Relaxed structures from a DFT study of InAs (F-43m) with Zn on 3.7% of the In sites (6.6×10²⁰ cm⁻³); periodic array of neutral dopants, at the undoped r2SCAN+rVV10 lattice

They can include metastable forms, forms that only their symmetry keeps from distorting, and reference structures, such as a clean host or a free molecule. Many lattices were held, and may come from another functional.

A doped cell (In26ZnAs27), relaxed in r2SCAN on the undoped crystal's lattice:
{"group": "F-43m", "cell": {"a": 18.247}, "sites": [["As", "4c", 0.25, 0.25, 0.25], ["As", "16e", 0.0786, 0.0786, 0.9214], ["As", "16e", 0.0834, 0.0834, 0.5834], ["As", "24g", 0.0828, 0.25, 0.75], ["As", "48h", 0.0834, 0.0834, 0.2495], ["In", "16e", 0.1665, 0.1665, 0.3335], ["In", "16e", 0.1669, 0.1669, 0.6669], ["In", "24f", 0, 0, 0.3329], ["In", "48h", 0.0017, 0.1649, 0.8351], ["Zn", "4a", 0, 0, 0]]}
